Relaxed structures: Te4O9

In Te4O9, one O atom in 18 (site 2 of 3) was replaced by P, As or Se. All runs used one cell of 26 atoms, in which the atoms and the lattice relaxed.

Te4O9 (R-3), relaxed in r2SCAN+D3(BJ) (VASP):
{"group": "R-3", "cell": {"a": 9.314, "c": 14.492}, "sites": [["O", "18f", 0.0183, 0.1735, 0.2589], ["O", "18f", 0.0299, 0.7714, 0.546], ["O", "18f", 0.0318, 0.179, 0.9], ["Te", "6c", 0, 0, 0.1817], ["Te", "18f", 0.0211, 0.2842, 0.5807]]}
